Relaxed structures: Nb3Si2

In Nb3Si2, one Nb atom in 18 (4-fold site) was replaced by Gd or Er. All runs used one cell of 30 atoms, in which the atoms and the lattice relaxed.

Nb3Si2 (P4/mbm), relaxed in PBEsol:
{"group": "P4/mbm", "cell": {"a": 6.702, "c": 3.476}, "sites": [["Nb", "2a", 0, 0, 0], ["Nb", "4h", 0.1709, 0.6709, 0.5], ["Si", "4g", 0.1279, 0.3721, 0]]}

Gd substituting for Nb (4-fold site) in Nb3Si2 (P4/mbm), 1 in 18, spin-polarized, relaxed in PBEsol:
{"group": "P4/m", "cell": {"a": 6.77, "c": 10.396}, "sites": [["Gd", "1a", 0, 0, 0], ["Nb", "1c", 0.5, 0.5, 0], ["Nb", "2g", 0, 0, 0.3402], ["Nb", "2h", 0.5, 0.5, 0.3334], ["Nb", "4k", 0.1732, 0.6701, 0.5], ["Nb", "8l", 0.174, 0.6675, 0.1687], ["Si", "4j", 0.1321, 0.3814, 0], ["Si", "8l", 0.126, 0.3712, 0.3337]]}

Gd substituting for Nb (4-fold site) in Nb3Si2 (P4/mbm), 1 in 18, spin-polarized, relaxed in r2SCAN:
{"group": "P4/m", "cell": {"a": 6.802, "c": 10.494}, "sites": [["Gd", "1a", 0, 0, 0], ["Nb", "1c", 0.5, 0.5, 0], ["Nb", "2g", 0, 0, 0.3397], ["Nb", "2h", 0.5, 0.5, 0.3332], ["Nb", "4k", 0.1736, 0.6709, 0.5], ["Nb", "8l", 0.1747, 0.6675, 0.169], ["Si", "4j", 0.1317, 0.3824, 0], ["Si", "8l", 0.1253, 0.3719, 0.3338]]}

Gd substituting for Nb (4-fold site) in Nb3Si2 (P4/mbm), 1 in 18, spin-polarized, relaxed in HSE06:
{"group": "P4/m", "cell": {"a": 6.772, "c": 10.472}, "sites": [["Gd", "1a", 0, 0, 0], ["Nb", "1c", 0.5, 0.5, 0], ["Nb", "2g", 0, 0, 0.3397], ["Nb", "2h", 0.5, 0.5, 0.3331], ["Nb", "4k", 0.1737, 0.6715, 0.5], ["Nb", "8l", 0.1753, 0.6672, 0.1692], ["Si", "4j", 0.1322, 0.382, 0], ["Si", "8l", 0.1257, 0.3714, 0.3339]]}
